Relaxed structures: Pd

Films of Pd with (110) faces were cut to different thicknesses. Each has the bulk's composition, and bare surfaces. The in-plane lattice was held at the bulk's, and all atoms relaxed.

The (110) surface of Pd (Fm-3m), 4.2 Å film, relaxed in PBE (GPAW):
3
Lattice="2.7852 0 0 0 3.9388 0 0 0 15.7856" pbc="T T F"
Pd 1.393 1.969 6.57
Pd 0 0 7.893
Pd 1.393 1.969 9.216

The (110) surface of Pd (Fm-3m), 7.0 Å film, relaxed in PBE (GPAW):
5
Lattice="2.7852 0 0 0 3.9388 0 0 0 18.5713" pbc="T T F"
Pd 1.393 1.969 6.589
Pd 0 0 7.846
Pd 1.393 1.969 9.286
Pd 0 0 10.725
Pd 1.393 1.969 11.982

The (110) surface of Pd (Fm-3m), 9.7 Å film, relaxed in PBE (GPAW):
7
Lattice="2.7852 0 0 0 3.9388 0 0 0 21.3569" pbc="T T F"
Pd 1.393 1.969 6.577
Pd 0 0 7.846
Pd 1.393 1.969 9.294
Pd 0 0 10.678
Pd 1.393 1.969 12.063
Pd 0 0 13.511
Pd 1.393 1.969 14.779

The (110) surface of Pd (Fm-3m), 12.5 Å film, relaxed in PBE (GPAW):
9
Lattice="2.7852 0 0 0 3.9388 0 0 0 24.1426" pbc="T T F"
Pd 1.393 1.969 6.578
Pd 0 0 7.843
Pd 1.393 1.969 9.29
Pd 0 0 10.677
Pd 1.393 1.969 12.071
Pd 0 0 13.465
Pd 1.393 1.969 14.853
Pd 0 0 16.299
Pd 1.393 1.969 17.565
